Hf8C4N (R-3m)

The starting structure is a calculated one from the Alexandria database (agm006066155).

We optimised the atoms and lattice with plane-wave r2SCAN in our DFT code, keeping the symmetry. For comparison we relaxed it with the hybrid HSE06 (our DFT code), PBEsol (our DFT code) and the machine-learned potential PET-MAD-S 1.6.

Computing times, on virtual CPUs of a shared AMD EPYC server
Method | k-points | One run
r2SCAN (our DFT code) | 6×6×6 | 1.7 min on 1 CPU
r2SCAN (VASP) | 6×6×6 | not given
PBEsol (our DFT code) | 6×6×6 | 69 s on 1 CPU
r2SCAN+SOC (our DFT code) | 6×6×6 | 2.2 min on 2 CPUs
HSE06 (our DFT code) | 6×6×6 | 51 s on 12 CPUs
HISS (our DFT code) | 6×6×6 | 60 s on 12 CPUs
PET-MAD-S 1.6 | n/a | under 1 s on 1 CPU
One run is the wall time to compute the 13-atom cell from scratch, at fixed geometry with those k-points, plus any analysis of its bands, orbitals and charges, which differs between methods.

The formation energy's elemental references include diamond-cubic C. HSE06 tends to make a metal's bands too wide and its moments too large, so a GGA is often nearer to measurement. The density of states is a broadened average over interpolated bands, and can be 20% or more from the value at the Fermi level itself. A review of the runs doubts the density of states, as the average over energy may be far from the value at the Fermi level itself, and can even change the other way.

The crystal is trigonal (R-3m). Its primitive cell in POSCAR format:
Hf8C4N
1.0
3.2671 1.8863 5.2704
-3.2671 1.8863 5.2704
0 -3.7725 5.2704
C N Hf
4 1 8
Direct
0 0 0
0.5 0.5 0
0 0.5 0.5
0.5 0 0.5
0.5 0.5 0.5
0.2548 0.2548 0.2548
0.7452 0.7452 0.7452
0.7496 0.2604 0.7496
0.2504 0.7396 0.2504
0.7496 0.7496 0.2604
0.2504 0.2504 0.7396
0.2604 0.7496 0.7496
0.7396 0.2504 0.2504

Formation energy (eV/atom): r2SCAN gives −1.055, HSE06 gives −1.007, PBEsol gives −0.985, PET-MAD-S 1.6 gives −1.034
Volume per atom (Å³): r2SCAN gives 14.99, HSE06 gives 15.03, PBEsol gives 14.69, PET-MAD-S 1.6 gives 14.99
Bulk modulus (GPa): PET-MAD-S 1.6 gives 147
Density of states within 0.4 eV of E_F (states/eV per atom): r2SCAN gives 0.34, HSE06 gives 0.27, PBEsol gives 0.35

It has no band gap in r2SCAN, and the states at the Fermi level are mainly Hf d. It has none in HSE06 or HISS either.

At 0 K, PET-MAD-S 1.6 finds no imaginary vibration at the zone centre.